Relaxed structures: Sr2AlAsO6

In Sr2AlAsO6, every Sr atom was replaced by Ca or Ba. Each began in the structure of Sr2AlAsO6, and the atoms and the lattice relaxed within its symmetry.

Sr2AlAsO6 (Fm-3m), relaxed in LDA (SIESTA):
{"group": "Fm-3m", "cell": {"a": 7.505}, "sites": [["Al", "4b", 0, 0, 0.5], ["As", "4a", 0, 0, 0], ["O", "24e", 0, 0, 0.247], ["Sr", "8c", 0.25, 0.25, 0.25]]}

Ca2AlAsO6 (Fm-3m), unstable to distortion according to a learned potential, relaxed in PBEsol (our DFT code):
{"group": "Fm-3m", "cell": {"a": 7.39}, "sites": [["Al", "4b", 0, 0, 0.5], ["As", "4a", 0, 0, 0], ["Ca", "8c", 0.25, 0.25, 0.25], ["O", "24e", 0, 0, 0.2459]]}

Ca2AlAsO6 (Fm-3m), unstable to distortion according to a learned potential, relaxed in LDA (SIESTA):
{"group": "Fm-3m", "cell": {"a": 7.355}, "sites": [["Al", "4b", 0, 0, 0.5], ["As", "4a", 0, 0, 0], ["Ca", "8c", 0.25, 0.25, 0.25], ["O", "24e", 0, 0, 0.2475]]}

Ba2AlAsO6 (Fm-3m), relaxed in r2SCAN (our DFT code):
{"group": "Fm-3m", "cell": {"a": 7.788}, "sites": [["Al", "4b", 0, 0, 0.5], ["As", "4a", 0, 0, 0], ["Ba", "8c", 0.25, 0.25, 0.25], ["O", "24e", 0, 0, 0.2433]]}

Ba2AlAsO6 (Fm-3m), relaxed in PBEsol (our DFT code):
{"group": "Fm-3m", "cell": {"a": 7.761}, "sites": [["Al", "4b", 0, 0, 0.5], ["As", "4a", 0, 0, 0], ["Ba", "8c", 0.25, 0.25, 0.25], ["O", "24e", 0, 0, 0.2442]]}

Ba2AlAsO6 (Fm-3m), relaxed in LDA (SIESTA):
{"group": "Fm-3m", "cell": {"a": 7.741}, "sites": [["Al", "4b", 0, 0, 0.5], ["As", "4a", 0, 0, 0], ["Ba", "8c", 0.25, 0.25, 0.25], ["O", "24e", 0, 0, 0.2463]]}

Ca2AlAsO6 (Fm-3m), held on the lattice of Sr2AlAsO6, relaxed in r2SCAN (our DFT code):
{"group": "Fm-3m", "cell": {"a": 7.543}, "sites": [["Al", "4b", 0, 0, 0.5], ["As", "4a", 0, 0, 0], ["Ca", "8c", 0.25, 0.25, 0.25], ["O", "24e", 0, 0, 0.2445]]}

Ca2AlAsO6 (Fm-3m), held on the lattice of Sr2AlAsO6, relaxed in PBEsol (our DFT code):
{"group": "Fm-3m", "cell": {"a": 7.536}, "sites": [["Al", "4b", 0, 0, 0.5], ["As", "4a", 0, 0, 0], ["Ca", "8c", 0.25, 0.25, 0.25], ["O", "24e", 0, 0, 0.2451]]}

Ca2AlAsO6 (Fm-3m), held on the lattice of Sr2AlAsO6, relaxed in LDA (SIESTA):
{"group": "Fm-3m", "cell": {"a": 7.505}, "sites": [["Al", "4b", 0, 0, 0.5], ["As", "4a", 0, 0, 0], ["Ca", "8c", 0.25, 0.25, 0.25], ["O", "24e", 0, 0, 0.2468]]}
